Relaxed structures: Ta2Nb2AsP7

In Ta2Nb2AsP7, every As atom was replaced by Si or Ge. Each began in the structure of Ta2Nb2AsP7, and the atoms and the lattice relaxed within its symmetry.

Ta2Nb2SiP7 (P1), relaxed in PBEsol:
12
Lattice="-4.4287 1.5991 -0.0193 0.0019 6.4016 -0.0024 -0.8217 -1.5983 -6.6444" pbc="T T T"
Ta -5.241 3.212 -6.655
Ta -5.244 6.391 -6.659
P -3.316 1.583 -6.043
P -3.3 4.822 -6.032
P -1.363 0.011 -4.659
P -1.341 3.194 -4.643
Nb -3.83 3.203 -4.09
Nb -3.877 6.401 -4.031
P -3.117 1.628 -2.219
P -3.094 4.772 -2.197
Si -0.839 1.605 -1.896
P -0.87 4.795 -1.835

Ta2Nb2GeP7 (P1), relaxed in PBEsol:
12
Lattice="-4.4399 1.6063 -0.0247 0.0037 6.435 -0.0001 -0.8332 -1.6091 -6.6684" pbc="T T T"
Ta -5.245 3.234 -6.68
Ta -5.258 6.413 -6.67
P -3.327 1.59 -6.065
P -3.307 4.841 -6.052
P -1.362 0.009 -4.686
P -1.34 3.207 -4.664
Nb -3.84 3.217 -4.112
Nb -3.885 6.427 -4.056
P -3.206 1.62 -2.24
P -3.075 4.808 -2.214
Ge -0.887 1.625 -1.888
P -0.85 4.817 -1.838
